Relaxed structures: BaSrGa8

In BaSrGa8, a fraction x of the Ga atoms was replaced by Al. Every composition used one cell of 10 atoms with 8 of these sites, and the atoms and the lattice relaxed.

BaSrAl8 (C2/m), relaxed in PBE (GPAW):
{"group": "C2/m", "cell": {"a": 12.174, "b": 4.52, "c": 9.023, "beta": 111.66}, "sites": [["Al", "4i", 0.1146, 0.5, 0.8112], ["Al", "4i", 0.1205, 0.5, 0.306], ["Al", "4i", 0.2478, 0, 0.878], ["Al", "4i", 0.2483, 0.5, 0.6279], ["Ba", "2c", 0, 0, 0.5], ["Sr", "2a", 0, 0, 0]]}
